Relaxed structures: Fe

In pure Fe, one Fe atom in 32 was replaced by Mn, Nb or Mo. All runs used one cell of 32 atoms, in which the atoms and the lattice relaxed.

Mn substituting for Fe in Fe (Im-3m), 1 in 32, spin-polarized, relaxed in PBEsol (VASP):
{"group": "Fm-3m", "cell": {"a": 11.144}, "sites": [["Fe", "4b", 0, 0, 0.5], ["Fe", "8c", 0.25, 0.25, 0.25], ["Fe", "24d", 0, 0.25, 0.25], ["Fe", "24e", 0, 0, 0.2497], ["Fe", "32f", 0.1245, 0.1245, 0.1245], ["Fe", "32f", 0.1247, 0.1247, 0.3753], ["Mn", "4a", 0, 0, 0]]}
